Relaxed structures: HfTe5

A uniaxial stress strained HfTe5 along [001]. Positive strain is tensile. The atoms and the rest of the lattice relaxed, so that the only stress is the imposed one.

HfTe5 (Cmcm), relaxed in r2SCAN+D3(BJ) (VASP):
{"group": "Cmcm", "cell": {"a": 3.992, "b": 14.725, "c": 13.661}, "sites": [["Hf", "4c", 0, 0.1828, 0.75], ["Te", "4c", 0, 0.1675, 0.25], ["Te", "8f", 0, 0.2888, 0.5664], ["Te", "8f", 0, 0.4301, 0.1491]]}

HfTe5 (Cmcm), relaxed in rev-vdW-DF2 (VASP):
{"group": "Cmcm", "cell": {"a": 3.989, "b": 14.594, "c": 13.705}, "sites": [["Hf", "4c", 0, 0.1846, 0.75], ["Te", "4c", 0, 0.1632, 0.25], ["Te", "8f", 0, 0.2915, 0.5663], ["Te", "8f", 0, 0.4287, 0.1478]]}

HfTe5 (Cmcm), -1.5% uniaxial strain along [001], relaxed in r2SCAN+D3(BJ) (VASP) (doubtful):
{"group": "Cmcm", "cell": {"a": 4.011, "b": 14.731, "c": 13.456}, "sites": [["Hf", "4c", 0, 0.1809, 0.75], ["Te", "4c", 0, 0.1686, 0.25], ["Te", "8f", 0, 0.2885, 0.5665], ["Te", "8f", 0, 0.4313, 0.1473]]}

HfTe5 (Cmcm), -1.5% uniaxial strain along [001], relaxed in rev-vdW-DF2 (VASP):
{"group": "Cmcm", "cell": {"a": 4.009, "b": 14.615, "c": 13.5}, "sites": [["Hf", "4c", 0, 0.1822, 0.75], ["Te", "4c", 0, 0.1649, 0.25], ["Te", "8f", 0, 0.2909, 0.5665], ["Te", "8f", 0, 0.4302, 0.146]]}

HfTe5 (Cmcm), +1.5% uniaxial strain along [001], relaxed in r2SCAN+D3(BJ) (VASP) (doubtful):
{"group": "Cmcm", "cell": {"a": 3.963, "b": 14.722, "c": 13.865}, "sites": [["Hf", "4c", 0, 0.185, 0.75], ["Te", "4c", 0, 0.1659, 0.25], ["Te", "8f", 0, 0.2896, 0.5665], ["Te", "8f", 0, 0.4286, 0.1506]]}

HfTe5 (Cmcm), +1.5% uniaxial strain along [001], relaxed in rev-vdW-DF2 (VASP):
{"group": "Cmcm", "cell": {"a": 3.961, "b": 14.591, "c": 13.911}, "sites": [["Hf", "4c", 0, 0.1871, 0.75], ["Te", "4c", 0, 0.1613, 0.25], ["Te", "8f", 0, 0.2923, 0.5663], ["Te", "8f", 0, 0.427, 0.1494]]}

HfTe5 (Cmcm), +3% uniaxial strain along [001], relaxed in r2SCAN+D3(BJ) (VASP) (doubtful):
{"group": "Cmcm", "cell": {"a": 3.952, "b": 14.697, "c": 14.07}, "sites": [["Hf", "4c", 0, 0.1859, 0.75], ["Te", "4c", 0, 0.1654, 0.25], ["Te", "8f", 0, 0.2893, 0.5662], ["Te", "8f", 0, 0.4283, 0.1521]]}

HfTe5 (Cmcm), +3% uniaxial strain along [001], relaxed in rev-vdW-DF2 (VASP):
{"group": "Cmcm", "cell": {"a": 3.95, "b": 14.556, "c": 14.117}, "sites": [["Hf", "4c", 0, 0.1882, 0.75], ["Te", "4c", 0, 0.1604, 0.25], ["Te", "8f", 0, 0.2921, 0.5661], ["Te", "8f", 0, 0.4265, 0.1509]]}

HfTe5 (Cmcm), +3% uniaxial strain along [001], other dimensions held, relaxed in r2SCAN+D3(BJ) (VASP):
{"group": "Cmcm", "cell": {"a": 3.991, "b": 14.717, "c": 14.07}, "sites": [["Hf", "4c", 0, 0.1849, 0.75], ["Te", "4c", 0, 0.1671, 0.25], ["Te", "8f", 0, 0.2886, 0.5664], ["Te", "8f", 0, 0.4286, 0.1522]]}

HfTe5 (Cmcm), +3% uniaxial strain along [001], other dimensions held, relaxed in rev-vdW-DF2 (VASP):
{"group": "Cmcm", "cell": {"a": 3.989, "b": 14.594, "c": 14.117}, "sites": [["Hf", "4c", 0, 0.1872, 0.75], ["Te", "4c", 0, 0.1623, 0.25], ["Te", "8f", 0, 0.2913, 0.5663], ["Te", "8f", 0, 0.4266, 0.151]]}
